Relaxed structures: ReMoO6

In ReMoO6 at 4.5 GPa, every Re atom was replaced by Cr or Te. Each began in the structure of ReMoO6, and the atoms and the lattice relaxed at 4.5 GPa within its symmetry.

ReMoO6 (Imma), at 4.5 GPa, relaxed in r2SCAN (VASP):
{"group": "Imma", "cell": {"a": 7.464, "b": 7.473, "c": 7.632}, "sites": [["Mo", "4e", 0, 0.25, 0.7767], ["O", "4c", 0.25, 0.25, 0.25], ["O", "4d", 0.25, 0.25, 0.75], ["O", "4e", 0, 0.25, 0.009], ["O", "4e", 0, 0.25, 0.5035], ["O", "8h", 0, 0.0022, 0.2494], ["Re", "4e", 0, 0.25, 0.2721]]}

ReMoO6 (Imma), at 4.5 GPa, relaxed in PBEsol (VASP):
{"group": "Imma", "cell": {"a": 7.487, "b": 7.494, "c": 7.555}, "sites": [["Mo", "4e", 0, 0.25, 0.7672], ["O", "4c", 0.25, 0.25, 0.25], ["O", "4d", 0.25, 0.25, 0.75], ["O", "4e", 0, 0.25, 0.007], ["O", "4e", 0, 0.25, 0.503], ["O", "8h", 0, 0.0018, 0.2497], ["Re", "4e", 0, 0.25, 0.2643]]}

ReMoO6 (Imma), at 4.5 GPa, relaxed in rev-vdW-DF2 (CP2K):
{"group": "Imma", "cell": {"a": 7.497, "b": 7.506, "c": 7.578}, "sites": [["Mo", "4e", 0, 0.25, 0.7687], ["O", "4c", 0.25, 0.25, 0.25], ["O", "4d", 0.25, 0.25, 0.75], ["O", "4e", 0, 0.25, 0.0097], ["O", "4e", 0, 0.25, 0.501], ["O", "8h", 0, 0.004, 0.2497], ["Re", "4e", 0, 0.25, 0.2652]]}

TeMoO6 (P4/mmm), at 4.5 GPa, relaxed in rev-vdW-DF2 (CP2K):
{"group": "P4/mmm", "cell": {"a": 5.393, "c": 3.815}, "sites": [["Mo", "1b", 0, 0, 0.5], ["O", "1a", 0, 0, 0], ["O", "1c", 0.5, 0.5, 0], ["O", "4k", 0.2473, 0.2473, 0.5], ["Te", "1d", 0.5, 0.5, 0.5]]}
